Relaxed structures: HfNbN2

Films of HfNbN2 with (11-20) faces were cut to different thicknesses. Each has the bulk's composition, and bare surfaces. The in-plane lattice was held at the bulk's, and all atoms relaxed.

The (11-20) surface of HfNbN2 (P-3m1), 4.5 Å film, relaxed in LDA (VASP):
24
Lattice="10.83 0 0 0 5.2287 0 0 0 16.0192" pbc="T T F"
Hf 9.42 1.128 6.544
Hf 1.41 4.1 6.544
N 0 2.614 6.565
N 2.769 2.619 6.604
N 5.415 2.614 6.591
N 8.061 2.61 6.604
Nb 4.114 1.138 6.671
Nb 6.716 4.091 6.671
N 0 0 8.01
N 5.415 0 8.01
N 8.135 0.023 8.01
Nb 6.756 1.607 8.01
Hf 1.35 1.674 8.01
Nb 4.074 3.622 8.01
Hf 9.48 3.554 8.01
N 2.695 5.205 8.01
Nb 4.114 1.138 9.349
Nb 6.716 4.091 9.349
N 2.769 2.619 9.415
N 5.415 2.614 9.429
N 8.061 2.61 9.415
Hf 9.42 1.128 9.475
N 0 2.614 9.454
Hf 1.41 4.1 9.475

The (11-20) surface of HfNbN2 (P-3m1), 6.0 Å film, relaxed in LDA (VASP):
32
Lattice="10.83 0 0 0 5.2287 0 0 0 17.5288" pbc="T T F"
Hf 9.444 1.114 6.507
Hf 1.386 4.114 6.507
N 0 2.614 6.564
N 2.765 2.615 6.611
N 5.415 2.614 6.637
N 8.065 2.613 6.611
Nb 4.1 1.117 6.672
Nb 6.73 4.112 6.672
N 0 0 7.864
N 2.735 0.002 7.94
N 8.095 5.227 7.94
N 5.415 0 8.014
Hf 1.356 1.696 7.991
Nb 6.767 1.658 8.005
Hf 9.474 3.533 7.991
Nb 4.063 3.57 8.005
Hf 9.474 0.918 9.538
Nb 4.063 0.956 9.523
N 5.415 2.614 9.515
Hf 1.356 4.31 9.538
Nb 6.767 4.273 9.523
N 2.735 2.616 9.589
N 8.095 2.612 9.589
N 0 2.614 9.665
N 2.765 0.001 10.918
N 5.415 0 10.892
Nb 6.73 1.498 10.857
Nb 4.1 3.731 10.857
N 8.065 5.228 10.918
N 0 0 10.965
Hf 1.386 1.5 11.022
Hf 9.444 3.729 11.022

The (11-20) surface of HfNbN2 (P-3m1), 7.5 Å film, relaxed in LDA (VASP):
40
Lattice="10.83 0 0 0 5.2287 0 0 0 19.0384" pbc="T T F"
Hf 9.425 1.113 6.484
N 0 2.614 6.519
Hf 1.405 4.115 6.484
N 2.785 2.62 6.615
N 8.045 2.609 6.615
Nb 4.121 1.098 6.674
N 5.415 2.614 6.673
Nb 6.709 4.131 6.674
N 0 0 7.837
N 8.102 0.002 7.964
Hf 1.343 1.709 7.962
Nb 6.77 1.671 8.032
Hf 9.487 3.52 7.962
Nb 4.06 3.558 8.032
N 2.728 5.227 7.964
N 5.415 0 8.063
Nb 4.052 0.901 9.519
Hf 9.498 0.89 9.519
N 0 2.614 9.519
N 2.731 2.635 9.519
N 5.415 2.614 9.519
N 8.099 2.594 9.519
Hf 1.332 4.338 9.519
Nb 6.778 4.328 9.519
N 5.415 0 10.975
Nb 6.77 1.671 11.006
Nb 4.06 3.558 11.006
N 8.102 0.002 11.074
Hf 1.343 1.709 11.076
Hf 9.487 3.52 11.076
N 2.728 5.227 11.074
N 0 0 11.202
Nb 4.121 1.098 12.364
N 2.785 2.62 12.424
N 5.415 2.614 12.365
N 8.045 2.609 12.424
Nb 6.709 4.131 12.364
N 0 2.614 12.52
Hf 9.425 1.113 12.555
Hf 1.405 4.115 12.555
